Tetragonal SrMoNO2 from first principles

The starting structure is a calculated one from the Open Quantum Materials Database.

Structure relaxed by r2SCAN in the program VASP. Also run on that structure: RPA@r2SCAN (VASP). Relaxed separately: the machine-learned potential PET-OMAD-S and SOGGA (VASP).

Computing times, on virtual CPUs of a shared Intel Xeon server
Method | k-points | One run
r2SCAN (VASP) | 9×9×9 | not given
r2SCAN (GPAW) | 9×9×9 | 2.7 min on 6 CPUs
SOGGA (VASP) | 9×9×9 | not given
r2SCAN+rVV10 (VASP) | 9×9×9 | not given
HSE06 (VASP) | 8×8×8 | not given
RPA@r2SCAN (VASP) | n/a | not given
PET-OMAD-S | n/a | under 1 s on 1 CPU
PBEsol+DMFT (w2dynamics) | 12×12×12 | not given
One run is the wall time to compute the 5-atom cell from scratch, at fixed geometry with those k-points, plus any analysis of its bands, orbitals and charges, which differs between methods. HSE06 (VASP) takes its exact exchange from every second k-point along each axis. The RPA's time for a cell covers about twenty starts of its program, on the primitive cell and several k-meshes, which count as one run. DMFT's k-points and times are for primitive cells, which can have fewer atoms, and one run covers its bands and all the iterations of its loop.

A machine-learned potential finds that this structure, once disturbed, distorts and gains at least 49 meV per atom. The RPA's numerical error is about 5 meV per atom in a crystal with a clear gap and 15 in one without, or at times three times that, so it doesn't resolve smaller differences. SOGGA is a GGA for solids, which keeps the gradient expansion to second order. The density of states is a broadened average over interpolated bands, and can be 20% or more from the value at the Fermi level itself.

Property | Method and value
Formation energy (eV/atom) | r2SCAN gives −2.098, RPA@r2SCAN gives −1.922, SOGGA gives −1.949
Volume per atom (Å³) | r2SCAN gives 12.51, PET-OMAD-S gives 12.32, SOGGA gives 12.24
Bulk modulus (GPa) | PET-OMAD-S gives 202
Density of states at E_F (states/eV per atom) | r2SCAN gives 0.22, SOGGA gives 0.21

It has no band gap in r2SCAN, and the states at the Fermi level are mainly Mo d. It has none in HSE06 either. Dynamical mean-field theory (PBEsol+DMFT in w2dynamics; U = 3.7 eV and J = 0.53 eV on Mo d; a static U of 6 eV on N p and 8 eV on O p) describes the paramagnet at 600 K. Such results depend on U and J, and some true Mott insulators stay metals. The paramagnet is a Fermi liquid. It has a mass enhancement of 1.2 and no large unscreened d moment.

At 0 K, PET-OMAD-S finds a vibration that is very soft or unstable.

data_SrMoNO2
_symmetry_space_group_name_H-M 'P4/mmm'
_symmetry_Int_Tables_number 123
_cell_length_a 3.983
_cell_length_b 3.983
_cell_length_c 3.945
_cell_angle_alpha 90
_cell_angle_beta 90
_cell_angle_gamma 90
loop_
_atom_site_label
_atom_site_fract_x
_atom_site_fract_y
_atom_site_fract_z
N1 0.5 0.5 0
O1 0 0.5 0.5
Sr1 0 0 0
Mo1 0.5 0.5 0.5